Relaxed structures: CoPt

The amount of Mn in CoPt was varied, by putting it in place of one Co atom in cells of 32, 16 and 8 atoms. In each cell the atoms and the lattice relaxed.

CoPt (P4/mmm), spin-polarized, relaxed in HSE06 (our DFT code):
{"group": "P4/mmm", "cell": {"a": 2.795, "c": 3.625}, "sites": [["Co", "1a", 0, 0, 0], ["Pt", "1d", 0.5, 0.5, 0.5]]}

Mn substituting for Co in CoPt (P4/mmm), 6.25% Mn, spin-polarized, relaxed in PBEsol (our DFT code):
{"group": "I4/mmm", "cell": {"a": 7.535, "c": 14.677}, "sites": [["Co", "2b", 0, 0, 0.5], ["Co", "4c", 0, 0.5, 0], ["Co", "4d", 0, 0.5, 0.25], ["Co", "4e", 0, 0, 0.2494], ["Co", "8f", 0.25, 0.25, 0.25], ["Co", "8h", 0.2459, 0.2459, 0.5], ["Mn", "2a", 0, 0, 0], ["Pt", "16n", 0, 0.2501, 0.3743], ["Pt", "16n", 0, 0.2511, 0.1251]]}

Mn substituting for Co in CoPt (P4/mmm), 12.5% Mn, spin-polarized, relaxed in PBEsol (our DFT code):
{"group": "I4/mmm", "cell": {"a": 7.543, "c": 7.367}, "sites": [["Co", "2b", 0, 0, 0.5], ["Co", "4c", 0, 0.5, 0], ["Co", "8h", 0.2459, 0.2459, 0.5], ["Mn", "2a", 0, 0, 0], ["Pt", "16n", 0, 0.2513, 0.2499]]}

Mn substituting for Co in CoPt (P4/mmm), 25% Mn, spin-polarized, relaxed in PBEsol (our DFT code):
{"group": "I4/mmm", "cell": {"a": 5.343, "c": 7.381}, "sites": [["Co", "2b", 0, 0, 0.5], ["Co", "4c", 0, 0.5, 0], ["Mn", "2a", 0, 0, 0], ["Pt", "8f", 0.25, 0.25, 0.25]]}

Mn substituting for Co in CoPt (P4/mmm), 25% Mn, spin-polarized, relaxed in optB88-vdW (VASP):
{"group": "I4/mmm", "cell": {"a": 5.422, "c": 7.485}, "sites": [["Co", "2b", 0, 0, 0.5], ["Co", "4c", 0, 0.5, 0], ["Mn", "2a", 0, 0, 0], ["Pt", "8f", 0.25, 0.25, 0.25]]}

Mn substituting for Co in CoPt (P4/mmm), 25% Mn, spin-polarized, relaxed in WC (SIESTA):
{"group": "I4/mmm", "cell": {"a": 5.363, "c": 7.399}, "sites": [["Co", "2b", 0, 0, 0.5], ["Co", "4c", 0, 0.5, 0], ["Mn", "2a", 0, 0, 0], ["Pt", "8f", 0.25, 0.25, 0.25]]}
